Relaxed structures: TaPd

Films of TaPd with (100) faces were cut to different thicknesses. Each has the bulk's composition, and bare surfaces. The in-plane lattice was held at the bulk's, and all atoms relaxed.

TaPd (P4/nmm), relaxed in r2SCAN+SOC:
{"group": "P4/nmm", "origin": 2, "cell": {"a": 3.286, "c": 6.068}, "sites": [["Pd", "2c", 0.25, 0.25, 0.3692], ["Ta", "2c", 0.25, 0.25, 0.8553]]}

The (100) surface of TaPd (P4/nmm), 4.9 Å film, relaxed in r2SCAN:
6
Lattice="3.2878 0 0 0 6.0653 0 0 0 16.2792" pbc="T T F"
Pd 0 2.092 6.411
Ta 0 5.359 6.749
Ta 1.644 0.969 8.14
Pd 1.644 3.692 8.14
Ta 0 5.359 9.53
Pd 0 2.092 9.868

The (100) surface of TaPd (P4/nmm), 4.9 Å film, relaxed in PBEsol:
6
Lattice="3.2792 0 0 0 5.9929 0 0 0 16.2792" pbc="T T F"
Pd 0 2.101 6.451
Ta 0 5.272 6.729
Ta 1.64 0.928 8.14
Pd 1.64 3.657 8.14
Ta 0 5.272 9.55
Pd 0 2.101 9.828

The (100) surface of TaPd (P4/nmm), 4.9 Å film, relaxed in r2SCAN+SOC:
6
Lattice="3.2859 0 0 0 6.0674 0 0 0 16.2792" pbc="T T F"
Pd 0 2.096 6.417
Ta 0 5.357 6.744
Ta 1.643 0.967 8.14
Pd 1.643 3.698 8.14
Ta 0 5.357 9.535
Pd 0 2.096 9.862

The (100) surface of TaPd (P4/nmm), 6.6 Å film, relaxed in r2SCAN:
8
Lattice="3.2878 0 0 0 6.0653 0 0 0 17.9188" pbc="T T F"
Pd 0 2.066 6.463
Ta 0 5.418 6.706
Pd 1.644 3.743 7.971
Ta 1.644 0.943 8.2
Ta 0 5.122 9.718
Pd 0 2.322 9.948
Ta 1.644 0.647 11.213
Pd 1.644 3.999 11.456

The (100) surface of TaPd (P4/nmm), 6.6 Å film, relaxed in PBEsol:
8
Lattice="3.2792 0 0 0 5.9929 0 0 0 17.9188" pbc="T T F"
Pd 0 2.081 6.483
Ta 0 5.338 6.693
Pd 1.64 3.706 7.996
Ta 1.64 0.931 8.191
Ta 0 5.061 9.728
Pd 0 2.287 9.923
Ta 1.64 0.655 11.226
Pd 1.64 3.912 11.436

The (100) surface of TaPd (P4/nmm), 6.6 Å film, relaxed in r2SCAN+SOC:
8
Lattice="3.2859 0 0 0 6.0674 0 0 0 17.9188" pbc="T T F"
Pd 0 2.066 6.462
Ta 0 5.414 6.702
Pd 1.643 3.744 7.97
Ta 1.643 0.947 8.2
Ta 0 5.121 9.718
Pd 0 2.323 9.949
Ta 1.643 0.654 11.217
Pd 1.643 4.001 11.456

The (100) surface of TaPd (P4/nmm), 8.2 Å film, relaxed in r2SCAN:
10
Lattice="3.2878 0 0 0 6.0653 0 0 0 19.5584" pbc="T T F"
Pd 0 2.116 6.51
Ta 0 5.377 6.645
Pd 1.644 3.785 8.021
Ta 1.644 0.867 8.15
Pd 0 2.283 9.779
Ta 0 5.123 9.779
Ta 1.644 0.867 11.408
Pd 1.644 3.785 11.537
Ta 0 5.377 12.914
Pd 0 2.116 13.048

The (100) surface of TaPd (P4/nmm), 8.2 Å film, relaxed in PBEsol:
10
Lattice="3.2792 0 0 0 5.9929 0 0 0 19.5584" pbc="T T F"
Pd 0 2.109 6.532
Ta 0 5.298 6.638
Pd 1.64 3.738 8.036
Ta 1.64 0.856 8.154
Pd 0 2.253 9.779
Ta 0 5.061 9.779
Ta 1.64 0.856 11.405
Pd 1.64 3.738 11.523
Ta 0 5.298 12.92
Pd 0 2.109 13.026

The (100) surface of TaPd (P4/nmm), 8.2 Å film, relaxed in r2SCAN+SOC:
10
Lattice="3.2859 0 0 0 6.0674 0 0 0 19.5584" pbc="T T F"
Pd 0 2.113 6.509
Ta 0 5.374 6.648
Pd 1.643 3.785 8.021
Ta 1.643 0.873 8.154
Pd 0 2.288 9.779
Ta 0 5.127 9.779
Ta 1.643 0.873 11.404
Pd 1.643 3.785 11.538
Ta 0 5.374 12.91
Pd 0 2.113 13.049

The (100) surface of TaPd (P4/nmm), 9.8 Å film, relaxed in r2SCAN:
12
Lattice="3.2878 0 0 0 6.0653 0 0 0 21.198" pbc="T T F"
Pd 0 2.146 6.487
Ta 0 5.402 6.661
Pd 1.644 3.796 8.036
Ta 1.644 0.905 8.136
Pd 0 2.263 9.801
Ta 0 5.173 9.755
Ta 1.644 0.892 11.443
Pd 1.644 3.803 11.397
Ta 0 5.16 13.062
Pd 0 2.269 13.162
Ta 1.644 0.663 14.537
Pd 1.644 3.919 14.711

The (100) surface of TaPd (P4/nmm), 9.8 Å film, relaxed in PBEsol:
12
Lattice="3.2792 0 0 0 5.9929 0 0 0 21.198" pbc="T T F"
Pd 0 2.144 6.511
Ta 0 5.326 6.658
Ta 1.64 0.897 8.144
Pd 1.64 3.754 8.051
Pd 0 2.243 9.797
Ta 0 5.11 9.759
Ta 1.64 0.882 11.439
Pd 1.64 3.75 11.401
Pd 0 2.239 13.147
Ta 0 5.096 13.054
Ta 1.64 0.667 14.54
Pd 1.64 3.849 14.687

The (100) surface of TaPd (P4/nmm), 9.8 Å film, relaxed in r2SCAN+SOC:
12
Lattice="3.2859 0 0 0 6.0674 0 0 0 21.198" pbc="T T F"
Pd 0 2.144 6.49
Ta 0 5.394 6.659
Pd 1.643 3.797 8.037
Ta 1.643 0.907 8.14
Pd 0 2.263 9.801
Ta 0 5.175 9.755
Ta 1.643 0.892 11.443
Pd 1.643 3.804 11.397
Ta 0 5.16 13.058
Pd 0 2.271 13.161
Ta 1.643 0.674 14.539
Pd 1.643 3.923 14.708
